Relaxed structures: C18H10Cl2

Hydrostatic pressure was applied to C18H10Cl2. The atoms and the lattice relaxed at each pressure.

C18H10Cl2 (P-1), relaxed in r2SCAN+D3(BJ) (our DFT code) (doubtful: two programs disagree under rVV10):
{"group": "P-1", "cell": {"a": 3.771, "b": 8.542, "c": 19.441, "alpha": 92.91, "beta": 91.39, "gamma": 99.72}, "sites": [["C", "2i", 0.0043, 0.0052, 0.0959], ["C", "2i", 0.028, 0.9351, 0.5211], ["C", "2i", 0.0351, 0.9488, 0.0272], ["C", "2i", 0.0889, 0.8473, 0.8864], ["C", "2i", 0.0997, 0.2217, 0.5033], ["C", "2i", 0.1242, 0.79, 0.8173], ["C", "2i", 0.1286, 0.8005, 0.0097], ["C", "2i", 0.1554, 0.7481, 0.9416], ["C", "2i", 0.2095, 0.9747, 0.5856], ["C", "2i", 0.2193, 0.6448, 0.8037], ["C", "2i", 0.2501, 0.5969, 0.9245], ["C", "2i", 0.2779, 0.2569, 0.5668], ["C", "2i", 0.2823, 0.5463, 0.8577], ["C", "2i", 0.335, 0.1306, 0.6103], ["C", "2i", 0.3637, 0.673, 0.3039], ["C", "2i", 0.4104, 0.4169, 0.5906], ["C", "2i", 0.413, 0.5488, 0.3471], ["C", "2i", 0.4849, 0.8282, 0.3245], ["Cl", "2i", 0.0849, 0.8838, 0.1614], ["Cl", "2i", 0.2829, 0.8206, 0.6361], ["H", "2i", 0.0608, 0.3183, 0.4717], ["H", "2i", 0.0752, 0.8635, 0.7757], ["H", "2i", 0.1837, 0.7248, 0.0502], ["H", "2i", 0.2249, 0.6435, 0.2543], ["H", "2i", 0.2476, 0.6034, 0.7508], ["H", "2i", 0.296, 0.5226, 0.9662], ["H", "2i", 0.3081, 0.4266, 0.3304], ["H", "2i", 0.3573, 0.4313, 0.8456], ["H", "2i", 0.3666, 0.5113, 0.5579], ["H", "2i", 0.444, 0.9221, 0.2915]]}

C18H10Cl2 (P-1), relaxed in rVV10 (our DFT code) (doubtful: two programs disagree under rVV10):
{"group": "P-1", "cell": {"a": 3.767, "b": 8.548, "c": 19.458, "alpha": 92.67, "beta": 91.39, "gamma": 99.7}, "sites": [["C", "2i", 0.0015, 0.0043, 0.0963], ["C", "2i", 0.0277, 0.9347, 0.5213], ["C", "2i", 0.0342, 0.9482, 0.0274], ["C", "2i", 0.0916, 0.8474, 0.8859], ["C", "2i", 0.1001, 0.2228, 0.5031], ["C", "2i", 0.1268, 0.79, 0.8166], ["C", "2i", 0.1287, 0.7993, 0.0099], ["C", "2i", 0.1571, 0.747, 0.9416], ["C", "2i", 0.2088, 0.9743, 0.5862], ["C", "2i", 0.2214, 0.6438, 0.803], ["C", "2i", 0.252, 0.5949, 0.9244], ["C", "2i", 0.2784, 0.2581, 0.5671], ["C", "2i", 0.2842, 0.5443, 0.8573], ["C", "2i", 0.3343, 0.1308, 0.611], ["C", "2i", 0.3643, 0.672, 0.3028], ["C", "2i", 0.4114, 0.4187, 0.5908], ["C", "2i", 0.4121, 0.5471, 0.3464], ["C", "2i", 0.486, 0.828, 0.3234], ["Cl", "2i", 0.0792, 0.8809, 0.1626], ["Cl", "2i", 0.2821, 0.8187, 0.6375], ["H", "2i", 0.0616, 0.3201, 0.4711], ["H", "2i", 0.0782, 0.8642, 0.7747], ["H", "2i", 0.1825, 0.7227, 0.0508], ["H", "2i", 0.2266, 0.6426, 0.2527], ["H", "2i", 0.2492, 0.6023, 0.7499], ["H", "2i", 0.2974, 0.5197, 0.9664], ["H", "2i", 0.3063, 0.4242, 0.3297], ["H", "2i", 0.3582, 0.4285, 0.8452], ["H", "2i", 0.3687, 0.5139, 0.5578], ["H", "2i", 0.4463, 0.9225, 0.2899]]}

C18H10Cl2 (P-1), relaxed in HSE06+D3(BJ) (our DFT code):
{"group": "P-1", "cell": {"a": 3.812, "b": 8.553, "c": 19.477, "alpha": 93.25, "beta": 91.67, "gamma": 99.52}, "sites": [["C", "2i", 0.0015, 0.0054, 0.0956], ["C", "2i", 0.0268, 0.9359, 0.5211], ["C", "2i", 0.0337, 0.9493, 0.027], ["C", "2i", 0.0906, 0.8474, 0.887], ["C", "2i", 0.101, 0.2206, 0.5032], ["C", "2i", 0.1261, 0.7896, 0.8181], ["C", "2i", 0.1271, 0.8013, 0.0096], ["C", "2i", 0.1553, 0.7489, 0.9419], ["C", "2i", 0.2067, 0.9754, 0.5855], ["C", "2i", 0.2197, 0.645, 0.8045], ["C", "2i", 0.2494, 0.5977, 0.9248], ["C", "2i", 0.2774, 0.256, 0.5666], ["C", "2i", 0.2815, 0.5469, 0.8584], ["C", "2i", 0.3327, 0.1307, 0.6098], ["C", "2i", 0.366, 0.6733, 0.3046], ["C", "2i", 0.4097, 0.4158, 0.5904], ["C", "2i", 0.4153, 0.5497, 0.3476], ["C", "2i", 0.4871, 0.8276, 0.3251], ["Cl", "2i", 0.0785, 0.8849, 0.1606], ["Cl", "2i", 0.2751, 0.8229, 0.636], ["H", "2i", 0.063, 0.3166, 0.4715], ["H", "2i", 0.0783, 0.8629, 0.7766], ["H", "2i", 0.1799, 0.726, 0.0501], ["H", "2i", 0.2276, 0.6436, 0.2551], ["H", "2i", 0.248, 0.6032, 0.7518], ["H", "2i", 0.2944, 0.5237, 0.9663], ["H", "2i", 0.311, 0.4277, 0.3308], ["H", "2i", 0.3551, 0.4319, 0.8462], ["H", "2i", 0.3668, 0.5098, 0.5577], ["H", "2i", 0.4468, 0.921, 0.2921]]}

C18H10Cl2 (P-1), at 2 GPa, relaxed in r2SCAN+D3(BJ) (our DFT code):
{"group": "P-1", "cell": {"a": 3.557, "b": 8.305, "c": 19.03, "alpha": 92.08, "beta": 90.62, "gamma": 98.81}, "sites": [["C", "2i", 0.0114, 0.0044, 0.0976], ["C", "2i", 0.0302, 0.9332, 0.5217], ["C", "2i", 0.039, 0.9469, 0.0276], ["C", "2i", 0.0863, 0.8438, 0.8844], ["C", "2i", 0.0978, 0.2269, 0.5023], ["C", "2i", 0.12, 0.7865, 0.814], ["C", "2i", 0.137, 0.794, 0.01], ["C", "2i", 0.1599, 0.7406, 0.9407], ["C", "2i", 0.2148, 0.9724, 0.5872], ["C", "2i", 0.2229, 0.6375, 0.7999], ["C", "2i", 0.259, 0.5849, 0.923], ["C", "2i", 0.2807, 0.2615, 0.5669], ["C", "2i", 0.2924, 0.5347, 0.8548], ["C", "2i", 0.3389, 0.1313, 0.6119], ["C", "2i", 0.3535, 0.6709, 0.3014], ["C", "2i", 0.399, 0.543, 0.3464], ["C", "2i", 0.4183, 0.4243, 0.5903], ["C", "2i", 0.4797, 0.8291, 0.3217], ["Cl", "2i", 0.1014, 0.879, 0.1643], ["Cl", "2i", 0.2979, 0.8143, 0.6389], ["H", "2i", 0.057, 0.3263, 0.4694], ["H", "2i", 0.0637, 0.8631, 0.7717], ["H", "2i", 0.1989, 0.7158, 0.0515], ["H", "2i", 0.2124, 0.6418, 0.2509], ["H", "2i", 0.2512, 0.596, 0.746], ["H", "2i", 0.2863, 0.4188, 0.3302], ["H", "2i", 0.3062, 0.5066, 0.9652], ["H", "2i", 0.3725, 0.4166, 0.8424], ["H", "2i", 0.3752, 0.522, 0.5565], ["H", "2i", 0.442, 0.9266, 0.2876]]}

C18H10Cl2 (P-1), at 2 GPa, relaxed in rVV10 (our DFT code):
{"group": "P-1", "cell": {"a": 3.565, "b": 8.327, "c": 19.122, "alpha": 91.96, "beta": 90.7, "gamma": 98.69}, "sites": [["C", "2i", 0.0089, 0.0037, 0.0977], ["C", "2i", 0.0294, 0.9329, 0.5219], ["C", "2i", 0.0385, 0.9464, 0.0277], ["C", "2i", 0.0892, 0.8438, 0.8844], ["C", "2i", 0.0983, 0.2276, 0.5022], ["C", "2i", 0.1225, 0.7865, 0.8139], ["C", "2i", 0.1374, 0.793, 0.0102], ["C", "2i", 0.1621, 0.7396, 0.9407], ["C", "2i", 0.2125, 0.9721, 0.5877], ["C", "2i", 0.2252, 0.6369, 0.7997], ["C", "2i", 0.2612, 0.5834, 0.923], ["C", "2i", 0.2806, 0.2621, 0.5671], ["C", "2i", 0.2949, 0.5334, 0.8546], ["C", "2i", 0.3365, 0.1314, 0.6124], ["C", "2i", 0.3564, 0.6703, 0.3007], ["C", "2i", 0.3994, 0.542, 0.3461], ["C", "2i", 0.4182, 0.4253, 0.5904], ["C", "2i", 0.4832, 0.8289, 0.3209], ["Cl", "2i", 0.0969, 0.8769, 0.1649], ["Cl", "2i", 0.2938, 0.8127, 0.6401], ["H", "2i", 0.0584, 0.3273, 0.469], ["H", "2i", 0.0667, 0.8635, 0.7714], ["H", "2i", 0.1983, 0.7142, 0.0517], ["H", "2i", 0.2169, 0.6412, 0.2499], ["H", "2i", 0.2529, 0.5952, 0.7458], ["H", "2i", 0.2855, 0.4175, 0.3299], ["H", "2i", 0.3082, 0.5044, 0.9654], ["H", "2i", 0.3742, 0.4146, 0.8423], ["H", "2i", 0.3768, 0.5237, 0.5564], ["H", "2i", 0.4475, 0.9268, 0.2864]]}

C18H10Cl2 (P-1), at 2 GPa, relaxed in HSE06+D3(BJ) (our DFT code):
{"group": "P-1", "cell": {"a": 3.574, "b": 8.293, "c": 19.017, "alpha": 92.2, "beta": 90.72, "gamma": 98.74}, "sites": [["C", "2i", 0.0106, 0.0046, 0.0975], ["C", "2i", 0.0294, 0.9335, 0.5217], ["C", "2i", 0.0383, 0.9472, 0.0276], ["C", "2i", 0.0866, 0.8437, 0.8848], ["C", "2i", 0.0983, 0.2266, 0.5022], ["C", "2i", 0.1202, 0.7859, 0.8144], ["C", "2i", 0.1363, 0.7944, 0.0101], ["C", "2i", 0.1599, 0.7408, 0.9409], ["C", "2i", 0.213, 0.9727, 0.5872], ["C", "2i", 0.2224, 0.6373, 0.8003], ["C", "2i", 0.2589, 0.585, 0.9233], ["C", "2i", 0.2798, 0.2613, 0.5667], ["C", "2i", 0.2918, 0.5346, 0.8553], ["C", "2i", 0.3374, 0.1315, 0.6115], ["C", "2i", 0.3548, 0.6709, 0.3019], ["C", "2i", 0.4014, 0.5429, 0.3468], ["C", "2i", 0.417, 0.4243, 0.5901], ["C", "2i", 0.4803, 0.8285, 0.3221], ["Cl", "2i", 0.0985, 0.8798, 0.1639], ["Cl", "2i", 0.292, 0.8155, 0.6391], ["H", "2i", 0.0571, 0.3258, 0.4693], ["H", "2i", 0.0642, 0.8625, 0.7721], ["H", "2i", 0.1975, 0.7164, 0.0516], ["H", "2i", 0.2135, 0.6416, 0.2515], ["H", "2i", 0.2504, 0.5954, 0.7465], ["H", "2i", 0.2897, 0.4185, 0.3305], ["H", "2i", 0.3064, 0.5068, 0.9655], ["H", "2i", 0.3712, 0.4163, 0.8428], ["H", "2i", 0.3742, 0.522, 0.5563], ["H", "2i", 0.4419, 0.9261, 0.288]]}

C18H10Cl2 (P-1), at 4 GPa, relaxed in r2SCAN+D3(BJ) (our DFT code):
{"group": "P-1", "cell": {"a": 3.447, "b": 8.179, "c": 18.791, "alpha": 91.6, "beta": 90.02, "gamma": 98.5}, "sites": [["C", "2i", 0.0142, 0.0042, 0.0985], ["C", "2i", 0.0321, 0.932, 0.5219], ["C", "2i", 0.0408, 0.9459, 0.028], ["C", "2i", 0.0858, 0.8416, 0.8835], ["C", "2i", 0.0951, 0.23, 0.5019], ["C", "2i", 0.1192, 0.7843, 0.8123], ["C", "2i", 0.1422, 0.7907, 0.0105], ["C", "2i", 0.1632, 0.7365, 0.9403], ["C", "2i", 0.2186, 0.9711, 0.5879], ["C", "2i", 0.2273, 0.6335, 0.798], ["C", "2i", 0.2654, 0.5787, 0.9225], ["C", "2i", 0.2819, 0.2642, 0.567], ["C", "2i", 0.3003, 0.5286, 0.8535], ["C", "2i", 0.3411, 0.1317, 0.6125], ["C", "2i", 0.3462, 0.6703, 0.3003], ["C", "2i", 0.3898, 0.5401, 0.3461], ["C", "2i", 0.4224, 0.4284, 0.5902], ["C", "2i", 0.4758, 0.8299, 0.3204], ["Cl", "2i", 0.1084, 0.8769, 0.1659], ["Cl", "2i", 0.3095, 0.8113, 0.6401], ["H", "2i", 0.0519, 0.3309, 0.4685], ["H", "2i", 0.0584, 0.8624, 0.7696], ["H", "2i", 0.2023, 0.6412, 0.2495], ["H", "2i", 0.2082, 0.7117, 0.0526], ["H", "2i", 0.2558, 0.5917, 0.7436], ["H", "2i", 0.2717, 0.4149, 0.3302], ["H", "2i", 0.3131, 0.4983, 0.9651], ["H", "2i", 0.3792, 0.528, 0.556], ["H", "2i", 0.384, 0.409, 0.841], ["H", "2i", 0.439, 0.9298, 0.286]]}

C18H10Cl2 (P-1), at 4 GPa, relaxed in rVV10 (our DFT code):
{"group": "P-1", "cell": {"a": 3.459, "b": 8.21, "c": 18.897, "alpha": 91.51, "beta": 90.12, "gamma": 98.39}, "sites": [["C", "2i", 0.0119, 0.0036, 0.0986], ["C", "2i", 0.0314, 0.9319, 0.5221], ["C", "2i", 0.0403, 0.9456, 0.028], ["C", "2i", 0.0883, 0.842, 0.8835], ["C", "2i", 0.0949, 0.2304, 0.5018], ["C", "2i", 0.1215, 0.7844, 0.8123], ["C", "2i", 0.1428, 0.7901, 0.0105], ["C", "2i", 0.1653, 0.7361, 0.9404], ["C", "2i", 0.2166, 0.9711, 0.5882], ["C", "2i", 0.2293, 0.6331, 0.7981], ["C", "2i", 0.2678, 0.5779, 0.9225], ["C", "2i", 0.281, 0.2648, 0.567], ["C", "2i", 0.3031, 0.5279, 0.8536], ["C", "2i", 0.3389, 0.1319, 0.6128], ["C", "2i", 0.3485, 0.6698, 0.2999], ["C", "2i", 0.3903, 0.5393, 0.346], ["C", "2i", 0.4222, 0.4291, 0.5902], ["C", "2i", 0.4791, 0.8297, 0.32], ["Cl", "2i", 0.1041, 0.8748, 0.1663], ["Cl", "2i", 0.3066, 0.8107, 0.6411], ["H", "2i", 0.052, 0.3316, 0.4682], ["H", "2i", 0.0608, 0.8628, 0.7695], ["H", "2i", 0.2055, 0.6407, 0.2489], ["H", "2i", 0.2079, 0.7107, 0.0528], ["H", "2i", 0.2571, 0.5913, 0.7436], ["H", "2i", 0.2712, 0.4139, 0.3302], ["H", "2i", 0.3156, 0.4969, 0.9652], ["H", "2i", 0.3799, 0.5292, 0.5558], ["H", "2i", 0.3864, 0.4077, 0.841], ["H", "2i", 0.4438, 0.9297, 0.2852]]}

C18H10Cl2 (P-1), at 4 GPa, relaxed in HSE06+D3(BJ) (our DFT code):
{"group": "P-1", "cell": {"a": 3.452, "b": 8.162, "c": 18.767, "alpha": 91.67, "beta": 90.09, "gamma": 98.44}, "sites": [["C", "2i", 0.0141, 0.0045, 0.0985], ["C", "2i", 0.031, 0.9324, 0.522], ["C", "2i", 0.0404, 0.9462, 0.0279], ["C", "2i", 0.0861, 0.8415, 0.8838], ["C", "2i", 0.0957, 0.2298, 0.5018], ["C", "2i", 0.1194, 0.7837, 0.8126], ["C", "2i", 0.1419, 0.7909, 0.0106], ["C", "2i", 0.1634, 0.7366, 0.9406], ["C", "2i", 0.2173, 0.9713, 0.588], ["C", "2i", 0.2269, 0.6333, 0.7984], ["C", "2i", 0.2656, 0.5785, 0.9227], ["C", "2i", 0.2818, 0.2642, 0.5667], ["C", "2i", 0.3002, 0.5284, 0.8539], ["C", "2i", 0.34, 0.1319, 0.6123], ["C", "2i", 0.3464, 0.6701, 0.3006], ["C", "2i", 0.3907, 0.5398, 0.3465], ["C", "2i", 0.4221, 0.4287, 0.59], ["C", "2i", 0.4756, 0.8294, 0.3207], ["Cl", "2i", 0.1068, 0.8777, 0.1657], ["Cl", "2i", 0.3043, 0.8123, 0.6404], ["H", "2i", 0.0523, 0.3307, 0.4683], ["H", "2i", 0.059, 0.8619, 0.7699], ["H", "2i", 0.2021, 0.6409, 0.2498], ["H", "2i", 0.207, 0.7119, 0.0528], ["H", "2i", 0.2553, 0.5912, 0.7439], ["H", "2i", 0.2734, 0.4144, 0.3304], ["H", "2i", 0.3133, 0.498, 0.9654], ["H", "2i", 0.3792, 0.5284, 0.5558], ["H", "2i", 0.3832, 0.4085, 0.8413], ["H", "2i", 0.4382, 0.9294, 0.2863]]}

C18H10Cl2 (P-1), at 6 GPa, relaxed in r2SCAN+D3(BJ) (our DFT code):
{"group": "P-1", "cell": {"a": 3.369, "b": 8.09, "c": 18.611, "alpha": 88.76, "beta": 89.57, "gamma": 81.67}, "sites": [["C", "2i", 0.0157, 0.9958, 0.0992], ["C", "2i", 0.0337, 0.0688, 0.5221], ["C", "2i", 0.0423, 0.0547, 0.0282], ["C", "2i", 0.0863, 0.16, 0.8829], ["C", "2i", 0.0925, 0.7678, 0.5016], ["C", "2i", 0.1201, 0.2173, 0.8112], ["C", "2i", 0.1461, 0.2116, 0.011], ["C", "2i", 0.1666, 0.2664, 0.9404], ["C", "2i", 0.2217, 0.0298, 0.5884], ["C", "2i", 0.2321, 0.3692, 0.7968], ["C", "2i", 0.2708, 0.4257, 0.9223], ["C", "2i", 0.2822, 0.7338, 0.567], ["C", "2i", 0.3075, 0.4755, 0.8528], ["C", "2i", 0.3396, 0.3303, 0.2996], ["C", "2i", 0.3428, 0.8679, 0.613], ["C", "2i", 0.3815, 0.462, 0.3462], ["C", "2i", 0.4262, 0.5686, 0.59], ["C", "2i", 0.4725, 0.1696, 0.3196], ["Cl", "2i", 0.112, 0.1243, 0.1672], ["Cl", "2i", 0.3188, 0.1906, 0.641], ["H", "2i", 0.0473, 0.6659, 0.4678], ["H", "2i", 0.0561, 0.1381, 0.7682], ["H", "2i", 0.1929, 0.3594, 0.2486], ["H", "2i", 0.2151, 0.2911, 0.0536], ["H", "2i", 0.2586, 0.5878, 0.3304], ["H", "2i", 0.2612, 0.4111, 0.742], ["H", "2i", 0.3181, 0.5078, 0.9652], ["H", "2i", 0.383, 0.4676, 0.5554], ["H", "2i", 0.394, 0.5962, 0.8402], ["H", "2i", 0.4369, 0.0679, 0.2849]]}

C18H10Cl2 (P-1), at 6 GPa, relaxed in rVV10 (VASP):
{"group": "P-1", "cell": {"a": 3.374, "b": 8.116, "c": 18.704, "alpha": 88.87, "beta": 89.69, "gamma": 81.76}, "sites": [["C", "2i", 0.0125, 0.9966, 0.0993], ["C", "2i", 0.0337, 0.0689, 0.5222], ["C", "2i", 0.0414, 0.0551, 0.0283], ["C", "2i", 0.0902, 0.1595, 0.8829], ["C", "2i", 0.0917, 0.7673, 0.5015], ["C", "2i", 0.1236, 0.2167, 0.8111], ["C", "2i", 0.1471, 0.2122, 0.0111], ["C", "2i", 0.1691, 0.2669, 0.9404], ["C", "2i", 0.2208, 0.0299, 0.5888], ["C", "2i", 0.2361, 0.3692, 0.7967], ["C", "2i", 0.2743, 0.4266, 0.9223], ["C", "2i", 0.2818, 0.7331, 0.567], ["C", "2i", 0.3115, 0.4763, 0.8527], ["C", "2i", 0.3402, 0.331, 0.2991], ["C", "2i", 0.3417, 0.8676, 0.6133], ["C", "2i", 0.3807, 0.463, 0.3459], ["C", "2i", 0.4265, 0.5676, 0.5901], ["C", "2i", 0.4746, 0.1698, 0.319], ["Cl", "2i", 0.1056, 0.1265, 0.1675], ["Cl", "2i", 0.3176, 0.1909, 0.6419], ["H", "2i", 0.0463, 0.665, 0.4675], ["H", "2i", 0.0598, 0.137, 0.768], ["H", "2i", 0.1944, 0.3601, 0.2478], ["H", "2i", 0.2151, 0.2922, 0.0539], ["H", "2i", 0.2564, 0.589, 0.3302], ["H", "2i", 0.2647, 0.4111, 0.7418], ["H", "2i", 0.321, 0.5095, 0.9652], ["H", "2i", 0.3841, 0.466, 0.5553], ["H", "2i", 0.3979, 0.5974, 0.8401], ["H", "2i", 0.4402, 0.0679, 0.284]]}
